Relaxed structures: Co2Pd3Ni

Films of Co2Pd3Ni with (11-20) faces were cut to different thicknesses. Each has the bulk's composition, and bare surfaces. The in-plane lattice was held at the bulk's, and all atoms relaxed.

Co2Pd3Ni (P3m1), spin-polarized, relaxed in r2SCAN:
{"group": "P3m1", "cell": {"a": 2.654, "c": 12.794}, "sites": [["Co", "1a", 0, 0, 0.2315], ["Co", "1c", "2/3", "1/3", 0.0852], ["Ni", "1a", 0, 0, 0.9357], ["Pd", "1a", 0, 0, 0.5827], ["Pd", "1c", "2/3", "1/3", 0.3958], ["Pd", "1c", "2/3", "1/3", 0.7691]]}

Co2Pd3Ni (P3m1), spin-polarized, relaxed in PBEsol:
{"group": "P3m1", "cell": {"a": 2.633, "c": 12.695}, "sites": [["Co", "1a", 0, 0, 0.2314], ["Co", "1c", "2/3", "1/3", 0.0849], ["Ni", "1a", 0, 0, 0.9361], ["Pd", "1a", 0, 0, 0.5825], ["Pd", "1c", "2/3", "1/3", 0.3964], ["Pd", "1c", "2/3", "1/3", 0.7687]]}

The (11-20) surface of Co2Pd3Ni (P3m1), 3.9 Å film, spin-polarized, relaxed in r2SCAN:
18
Lattice="12.7946 0 0 0 4.5977 0 0 0 15.6327" pbc="T T F"
Pd 7.706 3.845 6.442
Pd 5.343 2.333 6.504
Pd 2.943 3.769 6.485
Co 9.765 2.424 6.642
Ni 0.898 2.298 6.694
Co 11.741 3.687 6.685
Pd 5.353 0.022 7.816
Co 9.797 0.044 7.816
Ni 0.851 0.094 7.816
Pd 3.02 1.464 7.816
Pd 7.684 1.529 7.816
Co 11.654 1.516 7.816
Ni 0.898 2.298 8.939
Co 11.741 3.687 8.947
Co 9.765 2.424 8.99
Pd 5.343 2.333 9.129
Pd 2.943 3.769 9.148
Pd 7.706 3.845 9.191

The (11-20) surface of Co2Pd3Ni (P3m1), 3.9 Å film, spin-polarized, relaxed in PBEsol:
18
Lattice="12.695 0 0 0 4.5599 0 0 0 15.6327" pbc="T T F"
Pd 5.292 2.306 6.494
Pd 2.95 3.733 6.482
Pd 7.64 3.781 6.464
Ni 0.865 2.331 6.702
Co 9.711 2.404 6.713
Co 11.625 3.684 6.71
Pd 5.305 0.012 7.816
Ni 0.899 0.084 7.816
Co 9.678 0.112 7.816
Pd 3.011 1.449 7.816
Co 11.624 1.413 7.816
Pd 7.57 1.494 7.816
Ni 0.865 2.331 8.931
Co 9.711 2.404 8.92
Co 11.625 3.684 8.923
Pd 5.292 2.306 9.139
Pd 2.95 3.733 9.151
Pd 7.64 3.781 9.168

The (11-20) surface of Co2Pd3Ni (P3m1), 5.3 Å film, spin-polarized, relaxed in r2SCAN:
24
Lattice="12.7946 0 0 0 4.5977 0 0 0 16.949" pbc="T T F"
Pd 5.325 2.231 6.397
Pd 2.979 3.804 6.389
Pd 7.679 3.806 6.377
Co 9.741 2.452 6.819
Co 11.724 3.727 6.845
Ni 0.919 2.395 6.854
Pd 5.345 4.498 7.729
Ni 0.945 0.104 7.757
Co 9.723 0.083 7.759
Pd 3.07 1.497 7.768
Pd 7.61 1.511 7.761
Co 11.706 1.477 7.778
Pd 5.345 2.2 9.22
Ni 0.945 2.403 9.192
Co 9.723 2.382 9.19
Pd 3.07 3.796 9.181
Pd 7.61 3.81 9.188
Co 11.706 3.776 9.171
Ni 0.919 0.096 10.095
Co 9.741 0.153 10.13
Co 11.724 1.428 10.104
Pd 2.979 1.505 10.56
Pd 7.679 1.507 10.572
Pd 5.325 4.53 10.552

The (11-20) surface of Co2Pd3Ni (P3m1), 5.3 Å film, spin-polarized, relaxed in PBEsol:
24
Lattice="12.695 0 0 0 4.5599 0 0 0 16.949" pbc="T T F"
Pd 5.28 2.229 6.413
Pd 2.979 3.779 6.413
Pd 7.617 3.768 6.407
Ni 0.902 2.398 6.859
Co 9.678 2.426 6.862
Co 11.621 3.673 6.871
Pd 5.298 4.482 7.74
Ni 0.936 0.095 7.756
Co 9.643 0.089 7.78
Co 11.634 1.434 7.799
Pd 3.05 1.494 7.775
Pd 7.533 1.493 7.764
Co 11.634 3.714 9.15
Pd 5.298 2.202 9.209
Ni 0.936 2.375 9.193
Co 9.643 2.369 9.169
Pd 3.05 3.773 9.174
Pd 7.533 3.773 9.185
Ni 0.902 0.118 10.091
Co 9.678 0.146 10.087
Co 11.621 1.393 10.078
Pd 2.979 1.5 10.536
Pd 7.617 1.488 10.542
Pd 5.28 4.509 10.536

The (11-20) surface of Co2Pd3Ni (P3m1), 6.6 Å film, spin-polarized, relaxed in r2SCAN:
30
Lattice="12.7946 0 0 0 4.5977 0 0 0 18.2654" pbc="T T F"
Pd 5.331 2.291 6.419
Pd 2.923 3.795 6.438
Pd 7.731 3.814 6.406
Ni 0.866 2.348 6.815
Co 9.789 2.407 6.783
Co 11.755 3.774 6.81
Pd 3.033 1.494 7.714
Pd 7.648 1.508 7.713
Pd 5.338 4.565 7.694
Ni 0.898 0.095 7.875
Co 9.777 0.056 7.853
Co 11.689 1.503 7.885
Ni 0.915 2.278 9.133
Pd 5.335 2.261 9.133
Co 9.728 2.304 9.133
Pd 3.018 3.803 9.133
Pd 7.649 3.822 9.133
Co 11.718 3.794 9.133
Ni 0.898 0.095 10.39
Co 9.777 0.056 10.412
Co 11.689 1.503 10.381
Pd 3.033 1.494 10.551
Pd 7.648 1.508 10.553
Pd 5.338 4.565 10.571
Ni 0.866 2.348 11.451
Co 9.789 2.407 11.483
Co 11.755 3.774 11.455
Pd 5.331 2.291 11.846
Pd 2.923 3.795 11.827
Pd 7.731 3.814 11.86

The (11-20) surface of Co2Pd3Ni (P3m1), 6.6 Å film, spin-polarized, relaxed in PBEsol:
30
Lattice="12.695 0 0 0 4.5599 0 0 0 18.2654" pbc="T T F"
Pd 5.292 2.271 6.432
Pd 2.925 3.775 6.441
Pd 7.688 3.776 6.431
Ni 0.839 2.37 6.829
Co 9.751 2.369 6.818
Co 11.611 3.737 6.819
Pd 3.016 1.49 7.725
Pd 7.572 1.496 7.726
Pd 5.296 4.526 7.705
Ni 0.894 0.071 7.874
Co 9.69 0.065 7.879
Co 11.619 1.456 7.903
Pd 5.288 2.238 9.133
Ni 0.892 2.289 9.133
Co 9.652 2.283 9.133
Pd 3.007 3.78 9.133
Pd 7.568 3.787 9.133
Co 11.629 3.782 9.133
Ni 0.894 0.071 10.391
Co 9.69 0.065 10.387
Co 11.619 1.456 10.363
Pd 3.016 1.49 10.54
Pd 7.572 1.496 10.539
Pd 5.296 4.526 10.561
Ni 0.839 2.37 11.436
Co 9.751 2.369 11.447
Co 11.611 3.737 11.446
Pd 5.292 2.271 11.833
Pd 2.925 3.775 11.824
Pd 7.688 3.776 11.835

The (11-20) surface of Co2Pd3Ni (P3m1), 7.9 Å film, spin-polarized, relaxed in r2SCAN:
36
Lattice="12.7946 0 0 0 4.5977 0 0 0 19.5817" pbc="T T F"
Pd 7.747 3.806 6.346
Pd 5.339 2.289 6.373
Pd 2.916 3.798 6.386
Co 9.79 2.424 6.835
Ni 0.886 2.386 6.899
Co 11.753 3.78 6.875
Pd 3.049 1.486 7.698
Pd 7.65 1.497 7.696
Pd 5.343 4.557 7.657
Ni 0.898 0.135 7.904
Co 9.765 0.057 7.85
Co 11.68 1.512 7.905
Pd 5.335 2.244 9.091
Pd 3.012 3.79 9.092
Pd 7.65 3.81 9.084
Ni 0.884 2.291 9.211
Co 9.756 2.312 9.217
Co 11.699 3.802 9.207
Co 9.756 0.013 10.365
Co 11.699 1.504 10.375
Ni 0.884 4.59 10.37
Pd 3.012 1.491 10.489
Pd 7.65 1.512 10.498
Pd 5.335 4.543 10.491
Ni 0.898 2.434 11.678
Co 9.765 2.356 11.731
Co 11.68 3.811 11.676
Pd 5.343 2.258 11.924
Pd 3.049 3.785 11.884
Pd 7.65 3.796 11.886
Ni 0.886 0.088 12.682
Co 9.79 0.125 12.747
Co 11.753 1.481 12.707
Pd 2.916 1.499 13.195
Pd 7.747 1.507 13.235
Pd 5.339 4.588 13.209

The (11-20) surface of Co2Pd3Ni (P3m1), 7.9 Å film, spin-polarized, relaxed in PBEsol:
36
Lattice="12.695 0 0 0 4.5599 0 0 0 19.5817" pbc="T T F"
Pd 5.302 2.272 6.392
Pd 2.926 3.766 6.409
Pd 7.69 3.766 6.381
Ni 0.858 2.414 6.912
Co 9.741 2.386 6.876
Co 11.616 3.741 6.879
Pd 3.029 1.477 7.71
Pd 7.576 1.485 7.709
Pd 5.301 4.522 7.671
Ni 0.888 0.112 7.908
Co 9.682 0.064 7.87
Co 11.615 1.478 7.927
Pd 5.292 2.228 9.102
Pd 3.001 3.762 9.098
Pd 7.578 3.778 9.093
Ni 0.873 2.286 9.22
Co 9.682 2.284 9.207
Co 11.607 3.779 9.191
Ni 0.873 0.006 10.362
Co 9.682 0.004 10.375
Co 11.607 1.499 10.391
Pd 3.001 1.482 10.484
Pd 7.578 1.498 10.489
Pd 5.292 4.508 10.48
Co 9.682 2.344 11.712
Ni 0.888 2.392 11.674
Co 11.615 3.758 11.655
Pd 5.301 2.242 11.911
Pd 3.029 3.757 11.871
Pd 7.576 3.765 11.872
Ni 0.858 0.134 12.67
Co 9.741 0.106 12.706
Co 11.616 1.461 12.703
Pd 2.926 1.486 13.173
Pd 7.69 1.486 13.201
Pd 5.302 4.552 13.19
